Nb4SiC2Sb (P-6m2)

Nb4SiC2Sb was derived from Ti4SiC2Sb (P-6m2) by replacing Ti by Nb.

r2SCAN: meta-GGA DFT, gave the structure
HSE06: hybrid DFT, at the r2SCAN geometry
PBEsol: plane-wave DFT, relaxed for itself

Computing times, on virtual CPUs of a shared AMD EPYC server
Method | k-points | One run
r2SCAN | 14×14×3 | 68 s on 1 CPU
PBEsol | 14×14×3 | 37 s on 1 CPU
HSE06 | 11×11×3 | 36 s on 6 CPUs
PBEsol+DMFT (w2dynamics) | 16×16×4 | not given
One run is the wall time to compute the 8-atom cell from scratch, at fixed geometry with those k-points, plus any analysis of its bands, orbitals and charges, which differs between methods. DMFT's k-points and times are for primitive cells, which can have fewer atoms, and one run covers its bands and all the iterations of its loop.

The formation energy's elemental references include diamond-cubic C. The resistivity is only the part that phonons cause in a perfect, ordered crystal, by the Boltzmann equation with harmonic phonons and no thermal expansion. In tests, half of 74 compounds measured 1.1 to 2 times r2SCAN's value, or 1.2 to 2.1 times PBEsol's, in part from their defects. A quarter measured more, carbides often several times as much, and a few about a third less than was computed. The mean over directions is the inverse of the mean conductivity, and is near a polycrystal's value. HSE06 tends to make a metal's bands too wide and its moments too large, so a GGA is often nearer to measurement. The density of states is a broadened average over interpolated bands, and can be 20% or more from the value at the Fermi level itself.

Property | r2SCAN | HSE06 | PBEsol
Formation energy (eV/atom) | −0.558 | n/a | −0.566
Volume per atom (Å³) | 14.92 | n/a | 14.57
Resistivity from phonons at 300 K (mean over directions), in μΩ cm | 40.2 | n/a | 27.8
Bulk modulus (GPa) | n/a | n/a | 203
Density of states at E_F (states/eV per atom) | 0.48 | 0.41 | 0.51

It has no band gap in r2SCAN, and the states at the Fermi level are mainly Nb d. It has none in HSE06 either. Dynamical mean-field theory (PBEsol+DMFT in w2dynamics; U = 3 eV and J = 0.48 eV on Nb d; a static U of 2 eV on Sb p) describes the paramagnet at 600 K. Such results depend on U and J, and some true Mott insulators stay metals. The paramagnet is a Fermi liquid. It has a mass enhancement of 1.1 and no large unscreened d moment.

At 0 K, r2SCAN finds no imaginary vibration in a supercell of 400 atoms.

The crystal is hexagonal (P-6m2). Its primitive cell in POSCAR format:
Nb4SiC2Sb
1.0
3.303 0 0
-1.6515 2.8605 0
0 0 12.6323
C Si Nb Sb
2 1 4 1
Direct
0.6667 0.3333 0.2391
0.6667 0.3333 0.7609
0 0 0
0 0 0.3277
0 0 0.6723
0.3333 0.6667 0.1458
0.3333 0.6667 0.8542
0.3333 0.6667 0.5